Computed properties of InB5Sb6 (P3m1)

This crystal was derived from InGa5P6 (P3m1; itself made from GaP by substitution) by replacing P by Sb, then replacing Ga by B.

Structure relaxed by r2SCAN in our DFT code. Relaxed separately: PBEsol (our DFT code) and the machine-learned potential PET-OMAD-S.

Computing times, on virtual CPUs of a shared Intel Xeon server
Method | k-points | One run
r2SCAN (our DFT code) | 10×10×2 | 2.7 min on 2 CPUs
PBEsol (our DFT code) | 10×10×2 | 2.4 min on 1 CPU
r2SCAN+SOC (our DFT code) | 10×10×2 | 2.3 min on 4 CPUs
HSE06 (VASP) | 5×5×1 | not given
PET-OMAD-S | n/a | under 1 s on 1 CPU
One run is the wall time to compute the 12-atom cell from scratch, at fixed geometry with those k-points, plus any analysis of its bands, orbitals and charges, which differs between methods.

An atom moved by 1.2 Å as the cell relaxed, so its bonds may not be those that it was built with. A machine-learned potential finds that this structure, once disturbed, distorts and gains at least 21 meV per atom. The density of states is a broadened average over interpolated bands, and can be 20% or more from the value at the Fermi level itself.

The crystal is trigonal (P3m1). Its primitive cell in extended XYZ format, in Å:
12
Lattice="1.8201 0 3.1524 -3.6401 0 0 0 -21.9969 0" pbc="T T T"
Sb 0 -5.953 2.102
Sb -1.82 -2.882 1.051
Sb 0 -12.073 2.102
Sb -1.82 -9.025 1.051
Sb 0 -21.8 2.102
Sb -1.82 -18.687 1.051
B 0 -3.677 2.102
B -1.82 -0.612 1.051
B 0 -9.827 2.102
B -1.82 -6.74 1.051
B 0 -19.538 2.102
In -1.82 -15.625 1.051

At 0 K, r2SCAN finds no imaginary vibration at the zone centre, though PBEsol finds a vibration that is very soft or unstable. In r2SCAN it is unstable against its elements.

Property | r2SCAN | PBEsol | PET-OMAD-S
Formation energy (eV/atom) | 0.343 | 0.385 | 0.382
Volume per atom (Å³) | 21.03 | 20.27 | 20.07
Bulk modulus (GPa) | n/a | n/a | 70
Density of states within 0.4 eV of E_F (states/eV per atom) | 0.21 | 0.26 | n/a
Highest phonon at Γ (cm⁻¹) | 613 | 610 | 601

It has no band gap in r2SCAN, and the states at the Fermi level are mainly Sb p and B p.